Relaxed structures: MgZnHfO4

In MgZnHfO4, every Hf atom was replaced by Si, Ti, Ge or Sn. Each began in the structure of MgZnHfO4, and the atoms and the lattice relaxed within its symmetry.

MgZnHfO4 (Cm), relaxed in r2SCAN (VASP):
{"group": "Cm", "cell": {"a": 11.184, "b": 3.262, "c": 5.115, "beta": 106.48}, "sites": [["Hf", "2a", 0.001, 0, 0.997], ["Mg", "2a", 0.1538, 0.5, 0.5489], ["O", "2a", 0.0687, 0.5, 0.8279], ["O", "2a", 0.1533, 0, 0.3391], ["O", "2a", 0.3433, 0.5, 0.6647], ["O", "2a", 0.4384, 0, 0.1857], ["Zn", "2a", 0.3417, 0, 0.4367]]}

MgZnSiO4 (Cm), relaxed in r2SCAN (VASP):
{"group": "Cm", "cell": {"a": 10.809, "b": 2.909, "c": 4.881, "beta": 111.51}, "sites": [["Mg", "2a", 0.1495, 0.5, 0.5633], ["O", "2a", 0.0577, 0.5, 0.8353], ["O", "2a", 0.1486, 0, 0.3033], ["O", "2a", 0.3496, 0.5, 0.7045], ["O", "2a", 0.447, 0, 0.1745], ["Si", "2a", 0.0012, 0, 0.9986], ["Zn", "2a", 0.3464, 0, 0.4204]]}

MgZnSiO4 (Cm), relaxed in PBEsol (GPAW):
{"group": "Cm", "cell": {"a": 10.844, "b": 2.92, "c": 4.894, "beta": 111.38}, "sites": [["Mg", "2a", 0.1487, 0.5, 0.5616], ["O", "2a", 0.057, 0.5, 0.8344], ["O", "2a", 0.1498, 0, 0.3024], ["O", "2a", 0.3489, 0.5, 0.7033], ["O", "2a", 0.4469, 0, 0.1761], ["Si", "2a", 0.0012, 0, 0.9986], ["Zn", "2a", 0.3476, 0, 0.4236]]}

MgZnTiO4 (Cm), unstable to distortion according to a learned potential, relaxed in PBEsol (GPAW):
{"group": "Cm", "cell": {"a": 11.071, "b": 3.111, "c": 4.978, "beta": 107.95}, "sites": [["Mg", "2a", 0.1451, 0.5, 0.5364], ["O", "2a", 0.0596, 0.5, 0.8243], ["O", "2a", 0.157, 0, 0.3109], ["O", "2a", 0.3419, 0.5, 0.6906], ["O", "2a", 0.4491, 0, 0.2007], ["Ti", "2a", 0.0011, 0, 0.9959], ["Zn", "2a", 0.3463, 0, 0.4413]]}

MgZnGeO4 (Cm), relaxed in r2SCAN (VASP):
{"group": "Cm", "cell": {"a": 10.964, "b": 3.052, "c": 4.972, "beta": 110.47}, "sites": [["Ge", "2a", 0.0011, 0, 0.998], ["Mg", "2a", 0.1471, 0.5, 0.5511], ["O", "2a", 0.0594, 0.5, 0.8272], ["O", "2a", 0.1527, 0, 0.3156], ["O", "2a", 0.3453, 0.5, 0.6908], ["O", "2a", 0.4466, 0, 0.1852], ["Zn", "2a", 0.3478, 0, 0.432]]}

MgZnGeO4 (Cm), relaxed in PBEsol (GPAW):
{"group": "Cm", "cell": {"a": 10.99, "b": 3.061, "c": 4.985, "beta": 110.31}, "sites": [["Ge", "2a", 0.0009, 0, 0.9981], ["Mg", "2a", 0.1461, 0.5, 0.5484], ["O", "2a", 0.0578, 0.5, 0.8251], ["O", "2a", 0.1542, 0, 0.3139], ["O", "2a", 0.3444, 0.5, 0.69], ["O", "2a", 0.447, 0, 0.1875], ["Zn", "2a", 0.3497, 0, 0.437]]}

MgZnSnO4 (Cm), relaxed in PBEsol (GPAW) (doubtful: two programs disagree under PBEsol):
{"group": "Cm", "cell": {"a": 11.095, "b": 3.272, "c": 5.143, "beta": 107.81}, "sites": [["Mg", "2a", 0.146, 0.5, 0.5357], ["O", "2a", 0.0622, 0.5, 0.8172], ["O", "2a", 0.1569, 0, 0.3326], ["O", "2a", 0.341, 0.5, 0.6687], ["O", "2a", 0.4451, 0, 0.1994], ["Sn", "2a", 0.0005, 0, 0.9973], ["Zn", "2a", 0.3483, 0, 0.4492]]}

MgZnGeO4 (Cm), held on the lattice of MgZnHfO4, relaxed in r2SCAN (VASP) (doubtful: a control may not isolate what it is meant to, or may not be quite as described):
{"group": "Cm", "cell": {"a": 11.185, "b": 3.261, "c": 5.117, "beta": 106.51}, "sites": [["Ge", "2a", 0.4954, 0.5, 0.0065], ["Mg", "2a", 0.1572, 0.5, 0.5441], ["O", "2a", 0.054, 0.5, 0.8142], ["O", "2a", 0.1308, 0, 0.3154], ["O", "2a", 0.3501, 0.5, 0.6808], ["O", "2a", 0.4284, 0, 0.1512], ["Zn", "2a", 0.384, 0, 0.4879]]}

MgZnGeO4 (Cm), held on the lattice of MgZnHfO4, relaxed in PBEsol (GPAW) (doubtful: a control may not isolate what it is meant to, or may not be quite as described):
{"group": "Cm", "cell": {"a": 11.194, "b": 3.273, "c": 5.119, "beta": 106.2}, "sites": [["Ge", "2a", 0.4941, 0.5, 0.007], ["Mg", "2a", 0.1585, 0.5, 0.5446], ["O", "2a", 0.0539, 0.5, 0.8158], ["O", "2a", 0.1285, 0, 0.317], ["O", "2a", 0.3511, 0.5, 0.6769], ["O", "2a", 0.4247, 0, 0.1469], ["Zn", "2a", 0.3892, 0, 0.4919]]}
